Relaxed structures: V3Ge

The amount of Cr in V3Ge was varied, by putting it in place of one Ge atom in cells of 32 and 16 atoms. In each cell the atoms and the lattice relaxed.

V3Ge (Pm-3n), relaxed in OFR2 (VASP):
{"group": "Pm-3n", "cell": {"a": 4.719}, "sites": [["Ge", "2a", 0, 0, 0], ["V", "6c", 0, 0.5, 0.25]]}

Cr substituting for Ge in V3Ge (Pm-3n), 12.5% Cr, relaxed in r2SCAN (our DFT code):
{"group": "Im-3", "cell": {"a": 9.453}, "sites": [["Cr", "2a", 0, 0, 0], ["Ge", "6b", 0, 0, 0.5], ["Ge", "8c", 0.25, 0.25, 0.25], ["V", "24g", 0, 0.2478, 0.1226], ["V", "24g", 0, 0.2479, 0.3755]]}

Cr substituting for Ge in V3Ge (Pm-3n), 12.5% Cr, relaxed in PBEsol (our DFT code):
{"group": "Im-3", "cell": {"a": 9.39}, "sites": [["Cr", "2a", 0, 0, 0], ["Ge", "6b", 0, 0, 0.5], ["Ge", "8c", 0.25, 0.25, 0.25], ["V", "24g", 0, 0.2474, 0.1227], ["V", "24g", 0, 0.2481, 0.3761]]}

Cr substituting for Ge in V3Ge (Pm-3n), 12.5% Cr, relaxed in r2SCAN+SOC (our DFT code):
{"group": "Im-3", "cell": {"a": 9.452}, "sites": [["Cr", "2a", 0, 0, 0], ["Ge", "6b", 0, 0, 0.5], ["Ge", "8c", 0.25, 0.25, 0.25], ["V", "24g", 0, 0.2478, 0.1226], ["V", "24g", 0, 0.2479, 0.3755]]}

Cr substituting for Ge in V3Ge (Pm-3n), 12.5% Cr, relaxed in OFR2 (VASP):
{"group": "Im-3", "cell": {"a": 9.421}, "sites": [["Cr", "2a", 0, 0, 0], ["Ge", "6b", 0, 0, 0.5], ["Ge", "8c", 0.25, 0.25, 0.25], ["V", "24g", 0, 0.2475, 0.1227], ["V", "24g", 0, 0.2479, 0.3755]]}

Cr substituting for Ge in V3Ge (Pm-3n), 12.5% Cr, relaxed in HSE06 (our DFT code):
{"group": "Im-3", "cell": {"a": 9.41}, "sites": [["Cr", "2a", 0, 0, 0], ["Ge", "6b", 0, 0, 0.5], ["Ge", "8c", 0.25, 0.25, 0.25], ["V", "24g", 0, 0.2476, 0.3741], ["V", "24g", 0, 0.2482, 0.1219]]}

Cr substituting for Ge in V3Ge (Pm-3n), 25% Cr, relaxed in r2SCAN (our DFT code):
{"group": "Fm-3", "cell": {"a": 9.437}, "sites": [["Cr", "4a", 0, 0, 0], ["Ge", "4b", 0, 0, 0.5], ["Ge", "8c", 0.25, 0.25, 0.25], ["V", "48h", 0, 0.2486, 0.1228]]}

Cr substituting for Ge in V3Ge (Pm-3n), 25% Cr, relaxed in PBEsol (our DFT code):
{"group": "Fm-3", "cell": {"a": 9.375}, "sites": [["Cr", "4a", 0, 0, 0], ["Ge", "4b", 0, 0, 0.5], ["Ge", "8c", 0.25, 0.25, 0.25], ["V", "48h", 0, 0.2483, 0.1227]]}

Cr substituting for Ge in V3Ge (Pm-3n), 25% Cr, relaxed in r2SCAN+SOC (our DFT code):
{"group": "Fm-3", "cell": {"a": 9.436}, "sites": [["Cr", "4a", 0, 0, 0], ["Ge", "4b", 0, 0, 0.5], ["Ge", "8c", 0.25, 0.25, 0.25], ["V", "48h", 0, 0.2487, 0.1228]]}

Cr substituting for Ge in V3Ge (Pm-3n), 25% Cr, relaxed in OFR2 (VASP):
{"group": "Fm-3", "cell": {"a": 9.405}, "sites": [["Cr", "4a", 0, 0, 0], ["Ge", "4b", 0, 0, 0.5], ["Ge", "8c", 0.25, 0.25, 0.25], ["V", "48h", 0, 0.2484, 0.1229]]}

Cr substituting for Ge in V3Ge (Pm-3n), 25% Cr, relaxed in HSE06 (our DFT code):
{"group": "Fm-3", "cell": {"a": 9.388}, "sites": [["Cr", "4a", 0, 0, 0], ["Ge", "4b", 0, 0, 0.5], ["Ge", "8c", 0.25, 0.25, 0.25], ["V", "48h", 0, 0.2492, 0.1229]]}
